Relaxed structures: Ru2CoCu

Films of Ru2CoCu with (110) faces were cut to different thicknesses. Each has the bulk's composition, and bare surfaces. Indices refer to the conventional cell of the ordered crystal (Pmmm). On the tetragonal axes of the simpler crystal in which Co and Cu aren't told apart, (110) is of the type {101}. The in-plane lattice was held at the bulk's, and all atoms relaxed.

The (110) surface of Ru2CoCu (Pmmm), 4.2 Å film, relaxed in PBEsol (Quantum ESPRESSO) (doubtful):
8
Lattice="5.1315 0 0 0 4.4747 0 0 0 15.1031" pbc="T T F"
Cu 0 0.696 6.423
Co 2.566 0.753 6.63
Ru 1.299 2.954 6.568
Ru 3.833 2.954 6.568
Ru 1.299 1.563 8.535
Ru 3.833 1.563 8.535
Co 2.566 3.764 8.473
Cu 0 3.821 8.68

The (110) surface of Ru2CoCu (Pmmm), 6.3 Å film, relaxed in PBEsol (Quantum ESPRESSO) (doubtful):
12
Lattice="5.1315 0 0 0 4.4747 0 0 0 17.2061" pbc="T T F"
Cu 0 0.726 6.421
Ru 1.313 2.977 6.536
Ru 3.819 2.977 6.536
Co 2.566 0.753 6.67
Ru 1.284 1.52 8.603
Ru 3.848 1.52 8.603
Cu 0 3.757 8.603
Co 2.566 3.757 8.603
Co 2.566 2.287 10.536
Ru 1.313 0.063 10.67
Ru 3.819 0.063 10.67
Cu 0 2.313 10.785

The (110) surface of Ru2CoCu (Pmmm), 8.4 Å film, relaxed in PBEsol (Quantum ESPRESSO) (doubtful):
16
Lattice="5.1315 0 0 0 4.4747 0 0 0 19.3092" pbc="T T F"
Cu 0 0.739 6.4
Ru 1.315 2.998 6.548
Ru 3.817 2.998 6.548
Co 2.566 0.761 6.637
Ru 1.303 1.582 8.547
Ru 3.829 1.582 8.547
Cu 0 3.834 8.614
Co 2.566 3.846 8.622
Cu 0 2.202 10.695
Co 2.566 2.19 10.687
Ru 1.303 4.455 10.763
Ru 3.829 4.455 10.763
Co 2.566 0.801 12.672
Ru 1.315 3.039 12.761
Ru 3.817 3.039 12.761
Cu 0 0.823 12.909
